Relaxed structures: HfZrN

In HfZrN, one N atom in 8 was replaced by C or O. All runs used one cell of 24 atoms, in which the atoms and the lattice relaxed.

HfZrN (Pmn21), relaxed in r2SCAN:
{"group": "Pmn2_1", "cell": {"a": 3.27, "b": 5.458, "c": 5.288}, "sites": [["Hf", "2a", 0, 0.438, 0.2815], ["N", "2a", 0, 0.7432, 0.998], ["Zr", "2a", 0, 0.0613, 0.7205]]}

C substituting for N in HfZrN (Pmn21), 1 in 8, relaxed in r2SCAN:
24
Lattice="0 5.3865 5.3701 0 -5.3898 5.3734 6.5778 -0.0016 5.3717" pbc="T T T"
Zr 0 0.244 1.577
Hf 0 -2.963 3.775
Hf 0 2.442 3.788
Zr 1.67 -0.25 4.264
C 0 -1.387 5.382
N 3.294 -1.388 5.379
N 0 4.001 5.38
Hf 1.674 -2.442 6.47
Hf 4.939 -2.443 6.471
Hf 1.639 2.945 6.47
Zr 3.301 0.25 6.952
Zr 0 0.254 6.962
N 1.627 -4.004 8.066
N 4.914 -4.002 8.07
N 1.664 1.386 8.069
N 4.951 1.384 8.064
Hf 3.275 -2.953 9.153
Hf 3.303 2.435 9.151
Zr 1.64 -0.252 9.638
Zr 4.908 -0.252 9.636
Zr 4.938 5.136 9.637
N 3.284 -1.389 10.751
Hf 4.904 -2.443 11.841
Zr 3.277 0.248 12.324

C substituting for N in HfZrN (Pmn21), 1 in 8, relaxed in PBEsol:
24
Lattice="0 5.3465 5.3331 0 -5.351 5.3375 6.5254 -0.0022 5.3353" pbc="T T T"
Zr 0 0.245 1.57
Hf 0 -2.938 3.75
Hf 0 2.425 3.76
Zr 1.656 -0.249 4.235
C 0 -1.368 5.343
N 3.269 -1.371 5.341
N 0 3.979 5.341
Hf 1.658 -2.428 6.427
Hf 4.899 -2.428 6.428
Hf 1.626 2.921 6.425
Zr 3.272 0.247 6.905
Zr 0 0.253 6.918
N 1.619 -3.983 8.01
N 4.875 -3.982 8.014
N 1.651 1.367 8.011
N 4.907 1.366 8.008
Hf 3.251 -2.929 9.093
Hf 3.275 2.42 9.091
Zr 1.627 -0.252 9.574
Zr 4.869 -0.251 9.571
Zr 4.899 5.096 9.572
N 3.256 -1.373 10.677
Hf 4.868 -2.43 11.762
Zr 3.253 0.244 12.241

O substituting for N in HfZrN (Pmn21), 1 in 8, relaxed in r2SCAN:
24
Lattice="0 5.5245 5.2398 0 -5.5181 5.2337 6.5131 0.0032 5.2368" pbc="T T T"
Zr 0 0.399 1.417
Hf 0 -3.154 3.802
Hf 0 2.368 3.807
Zr 1.641 -0.364 4.027
O 0 -1.408 5.247
N 3.263 -1.411 5.246
N 0 4.108 5.249
Hf 1.643 -2.39 6.439
Hf 4.881 -2.364 6.425
Hf 1.632 3.158 6.428
Zr 0 0.403 6.655
Zr 3.243 0.39 6.658
N 1.638 -4.101 7.863
N 4.904 -4.104 7.863
N 1.609 1.418 7.867
N 4.875 1.42 7.867
Hf 3.273 -3.142 9.042
Hf 3.24 2.379 9.045
Zr 1.632 -0.389 9.271
Zr 4.872 -0.361 9.264
Zr 4.881 5.132 9.274
N 3.25 -1.408 10.483
Hf 4.87 -2.386 11.676
Zr 3.271 0.394 11.895

O substituting for N in HfZrN (Pmn21), 1 in 8, relaxed in PBEsol:
24
Lattice="0 5.3456 5.325 0 -5.3393 5.3188 6.495 0.0031 5.3219" pbc="T T T"
Zr 0 0.26 1.563
Hf 0 -2.928 3.746
Hf 0 2.417 3.752
Zr 1.636 -0.237 4.21
O 0 -1.36 5.326
N 3.251 -1.362 5.328
N 0 3.98 5.331
Hf 1.64 -2.428 6.43
Hf 4.868 -2.412 6.411
Hf 1.627 2.931 6.415
Zr 0 0.263 6.884
Zr 3.236 0.257 6.884
N 1.633 -3.972 7.989
N 4.888 -3.973 7.987
N 1.607 1.369 7.99
N 4.862 1.371 7.992
Hf 3.261 -2.92 9.075
Hf 3.234 2.423 9.078
Zr 1.627 -0.251 9.545
Zr 4.859 -0.234 9.532
Zr 4.868 5.092 9.548
N 3.244 -1.359 10.649
Hf 4.855 -2.425 11.752
Zr 3.259 0.261 12.206
